Computed properties of SrFe2NAs (Cmcm)

The starting structure is a calculated one, made by putting other elements into a structure from the Materials Project or the Crystallography Open Database and relaxing it with the learned potential PET-OMat.

We optimised the atoms and lattice with plane-wave PBEsol, keeping the symmetry. We then ran the hybrid HSE06 on the result. For comparison we relaxed it with the machine-learned potential PET-OMat-S and r2SCAN.

Computing times, on virtual CPUs of a shared AMD EPYC server
Method | k-points | One run
PBEsol | 9×9×5 | 51 s on 1 CPU
r2SCAN | 9×9×5 | 48 s on 1 CPU
HSE06 | 9×9×5 | 67 s on 8 CPUs
HSE12s | 5×5×3 | 72 s on 2 CPUs
PET-OMat-S | n/a | under 1 s on 1 CPU
PBEsol+DMFT (w2dynamics) | 10×10×6 | not given
One run is the wall time to compute the 10-atom cell from scratch, at fixed geometry with those k-points, plus any analysis of its bands, orbitals and charges, which differs between methods. DMFT's k-points and times are for primitive cells, which can have fewer atoms, and one run covers its bands and all the iterations of its loop.

The properties listed below are for a state with no moment on Fe. HSE06 tends to make a metal's bands too wide and its moments too large, so a GGA is often nearer to measurement. The density of states is a broadened average over interpolated bands, and can be 20% or more from the value at the Fermi level itself.

{"space_group": "Cmcm (No. 63)", "abc_angstrom": [3.86, 10.529, 6.789], "angles": [90, 90, 90], "sites": [["N", "4a", 0, 0, 0], ["Fe", "8f", 0, 0.1598, 0.5576], ["As", "4c", 0, 0.2714, 0.25], ["Sr", "4c", 0, 0.5499, 0.25]]}

Formation energy (eV/atom): PBEsol gives −0.598, PET-OMat-S gives −0.518, r2SCAN gives −0.342
Volume per atom (Å³): PBEsol gives 13.80, PET-OMat-S gives 14.75, r2SCAN gives 14.12
Bulk modulus (GPa): PBEsol gives 147, PET-OMat-S gives 99, r2SCAN gives 140
Density of states at E_F (states/eV per atom): PBEsol gives 0.67, HSE06 gives 0.42, r2SCAN gives 0.65
Shear modulus (GPa): PBEsol gives 84, PET-OMat-S gives 65, r2SCAN gives 82
Debye temperature from elasticity (K): PBEsol gives 481, PET-OMat-S gives 425, r2SCAN gives 476

It has no band gap in PBEsol, and the states at the Fermi level are mainly Fe d. It has none in HSE06 either. Dynamical mean-field theory (PBEsol+DMFT in w2dynamics; U = 7.2 eV and J = 0.82 eV on Fe d; a static U of 2 eV on As p and 6 eV on N p) describes the paramagnet at 600 K. Such results depend on U and J, and some true Mott insulators stay metals. The paramagnet is a Fermi liquid. It has a mass enhancement of 1.8 and no large unscreened d moment.

At 0 K, PBEsol finds no imaginary vibration at the zone centre.